Relaxed structures: BaRh4Si4

In BaRh4Si4, one Si atom in 12 was replaced by Ge or As. All runs used one cell of 27 atoms, in which the atoms and the lattice relaxed.

BaRh4Si4 (I4/m), relaxed in r2SCAN:
{"group": "I4/m", "cell": {"a": 8.726, "c": 4.118}, "sites": [["Ba", "2a", 0, 0, 0], ["Rh", "8h", 0.0894, 0.3552, 0.5], ["Si", "8h", 0.1659, 0.72, 0.5]]}

BaRh4Si4 (I4/m), relaxed in PBEsol:
{"group": "I4/m", "cell": {"a": 8.614, "c": 4.153}, "sites": [["Ba", "2a", 0, 0, 0], ["Rh", "8h", 0.0915, 0.359, 0.5], ["Si", "8h", 0.1657, 0.7185, 0.5]]}

Ge substituting for Si in BaRh4Si4 (I4/m), 1 in 12, relaxed in r2SCAN:
27
Lattice="0.0127 8.7225 0 8.7376 0.0127 0 -4.3751 -4.3676 -6.2133" pbc="T T T"
Si -2.913 1.917 -4.153
Si 2.934 -1.91 -4.132
Rh 5.155 -1.253 -4.135
Ba -0.007 0.002 -4.139
Rh 3.594 1.271 -4.14
Si 1.927 2.914 -4.148
Rh -1.262 3.577 -4.141
Rh 1.288 5.136 -4.099
Si -1.921 5.801 -4.131
Si 6.29 -1.441 -2.065
Rh 3.101 -0.778 -2.073
Rh 5.65 0.781 -2.115
Si 2.441 1.446 -2.082
Si -1.428 2.445 -2.081
Rh 0.793 3.102 -2.078
Ba 4.369 4.37 -2.074
Rh -0.768 5.626 -2.074
Si 1.462 6.284 -2.06
Ba 8.73 0.013 0
Rh 3.518 1.226 0
Ge 5.773 1.956 0
Si 1.895 2.91 0
Rh 7.532 3.606 0
Rh 1.276 5.151 0
Si 6.843 5.815 0
Si 2.935 6.821 0
Rh 5.169 7.46 0

Ge substituting for Si in BaRh4Si4 (I4/m), 1 in 12, relaxed in PBEsol:
27
Lattice="0.0142 8.6108 0 8.6231 0.0142 0 -4.3187 -4.3125 -6.2683" pbc="T T T"
Si 2.897 -1.874 -4.171
Rh 5.108 -1.203 -4.172
Ba -0.008 0.006 -4.173
Rh 3.528 1.221 -4.178
Si -2.877 1.881 -4.19
Si 1.889 2.88 -4.185
Rh -1.206 3.509 -4.175
Si -1.879 5.723 -4.167
Rh 1.234 5.092 -4.137
Si 6.193 -1.418 -2.083
Rh 3.099 -0.789 -2.093
Rh 5.538 0.794 -2.131
Si 2.426 1.424 -2.101
Si -1.407 2.424 -2.097
Rh 0.804 3.095 -2.096
Ba 4.311 4.318 -2.095
Rh -0.776 5.519 -2.09
Si 1.442 6.193 -2.078
Ba 8.614 0.014 0
Rh 3.452 1.171 0
Ge 5.69 1.925 0
Si 1.859 2.874 0
Rh 7.468 3.539 0
Rh 1.229 5.105 0
Si 6.767 5.738 0
Si 2.901 6.748 0
Rh 5.121 7.4 0

As substituting for Si in BaRh4Si4 (I4/m), 1 in 12, relaxed in r2SCAN:
27
Lattice="0.0086 8.7013 0 8.738 0.0086 0 -4.3733 -4.3549 -6.2407" pbc="T T T"
Ba -0.001 -0.013 -4.169
Si 5.815 1.908 -4.167
Si 1.928 2.898 -4.173
Rh -1.274 3.569 -4.183
Si 2.972 -1.889 -4.112
Rh 5.174 -1.225 -4.139
Rh 3.584 1.25 -4.15
Rh 1.319 5.136 -4.144
Si -1.938 5.788 -4.15
Rh 3.091 -0.778 -2.058
Rh 5.684 0.789 -2.096
Si 2.427 1.442 -2.091
Si -1.393 2.457 -2.129
Rh 0.809 3.121 -2.102
Ba 4.373 4.341 -2.071
Rh -0.78 5.596 -2.091
Si 1.45 6.254 -2.074
Si 6.302 7.253 -2.068
Ba 8.72 0.017 0
Rh 3.505 1.253 0
As 5.755 1.952 0
Si 1.862 2.91 0
Rh 7.511 3.571 0
Rh 1.25 5.145 0
Si 6.864 5.794 0
Si 2.922 6.788 0
Rh 5.164 7.415 0

As substituting for Si in BaRh4Si4 (I4/m), 1 in 12, relaxed in PBEsol:
27
Lattice="0.0092 8.6053 0 8.6381 0.0092 0 -4.3237 -4.3072 -6.2715" pbc="T T T"
Rh 5.129 -1.185 -4.162
Ba -0.002 -0.011 -4.188
Rh 3.529 1.209 -4.171
Si 5.747 1.882 -4.186
Si 1.895 2.868 -4.192
Rh -1.223 3.512 -4.201
Rh 1.269 5.095 -4.168
Si -1.905 5.719 -4.171
Si 2.936 -1.863 -4.137
Rh 3.092 -0.786 -2.071
Rh 5.583 0.797 -2.103
Si 2.409 1.421 -2.101
Si -1.378 2.435 -2.135
Rh 0.815 3.113 -2.11
Ba 4.321 4.296 -2.083
Rh -0.785 5.507 -2.101
Si 1.433 6.18 -2.086
Si 6.219 7.176 -2.079
Ba 8.62 0.016 0
Rh 3.456 1.207 0
As 5.688 1.93 0
Si 1.835 2.878 0
Rh 7.454 3.517 0
Rh 1.21 5.105 0
Si 6.795 5.732 0
Si 2.891 6.723 0
Rh 5.119 7.366 0
